Relaxed structures: TbB6

In TbB6, one Tb atom in 4 was replaced by Sr, La or Hf. All runs used one cell of 28 atoms, in which the atoms and the lattice relaxed.

TbB6 (Pm-3m), spin-polarized, relaxed in optPBE-vdW (VASP):
{"group": "Pm-3m", "cell": {"a": 4.126}, "sites": [["B", "6f", 0.1992, 0.5, 0.5], ["Tb", "1a", 0, 0, 0]]}

TbB6 (Pm-3m), spin-polarized, relaxed in r2SCAN (our DFT code):
{"group": "Pm-3m", "cell": {"a": 4.104}, "sites": [["B", "6f", 0.1995, 0.5, 0.5], ["Tb", "1a", 0, 0, 0]]}

TbB6 (Pm-3m), spin-polarized, relaxed in HSE06 (our DFT code):
{"group": "Pm-3m", "cell": {"a": 4.089}, "sites": [["B", "6f", 0.1994, 0.5, 0.5], ["Tb", "1a", 0, 0, 0]]}

TbB6 (Pm-3m), spin-polarized, relaxed in HISS (our DFT code):
{"group": "Pm-3m", "cell": {"a": 4.078}, "sites": [["B", "6f", 0.1999, 0.5, 0.5], ["Tb", "1a", 0, 0, 0]]}

La substituting for Tb in TbB6 (Pm-3m), 1 in 4, spin-polarized, relaxed in PBEsol (our DFT code):
{"group": "Im-3m", "cell": {"a": 8.197}, "sites": [["B", "48k", 0.0997, 0.2502, 0.2502], ["La", "2a", 0, 0, 0], ["Tb", "6b", 0, 0, 0.5]]}

La substituting for Tb in TbB6 (Pm-3m), 1 in 4, spin-polarized, relaxed in optPBE-vdW (VASP):
{"group": "Im-3m", "cell": {"a": 8.274}, "sites": [["B", "48k", 0.0997, 0.2502, 0.2502], ["La", "2a", 0, 0, 0], ["Tb", "6b", 0, 0, 0.5]]}

La substituting for Tb in TbB6 (Pm-3m), 1 in 4, spin-polarized, relaxed in r2SCAN (our DFT code):
{"group": "Im-3m", "cell": {"a": 8.241}, "sites": [["B", "48k", 0.0999, 0.2501, 0.2501], ["La", "2a", 0, 0, 0], ["Tb", "6b", 0, 0, 0.5]]}

La substituting for Tb in TbB6 (Pm-3m), 1 in 4, spin-polarized, relaxed in HSE06 (our DFT code):
{"group": "Im-3m", "cell": {"a": 8.201}, "sites": [["B", "48k", 0.0998, 0.2503, 0.2503], ["La", "2a", 0, 0, 0], ["Tb", "6b", 0, 0, 0.5]]}

La substituting for Tb in TbB6 (Pm-3m), 1 in 4, spin-polarized, relaxed in HISS (our DFT code) (doubtful: the cells may be in different spin or electronic states, so their differences needn't come from the stated change):
{"group": "Im-3m", "cell": {"a": 8.234}, "sites": [["B", "48k", 0.1006, 0.2502, 0.2502], ["La", "2a", 0, 0, 0], ["Tb", "6b", 0, 0, 0.5]]}
